Relaxed structures: Fe3Ge

In Fe3Ge, every Fe atom was replaced by Cr, Mn, Ni or Ru. Each began in the structure of Fe3Ge, and the atoms and the lattice relaxed within its symmetry.

Ru3Ge (Pm-3m), spin-polarized, unstable to distortion according to a learned potential, relaxed in PBEsol (GPAW):
{"group": "Pm-3m", "cell": {"a": 3.79}, "sites": [["Ge", "1a", 0, 0, 0], ["Ru", "3c", 0, 0.5, 0.5]]}

Ru3Ge (Pm-3m), held on the lattice of Fe3Ge, relaxed in PBEsol (GPAW):
{"group": "Pm-3m", "cell": {"a": 3.597}, "sites": [["Ge", "1a", 0, 0, 0], ["Ru", "3c", 0, 0.5, 0.5]]}
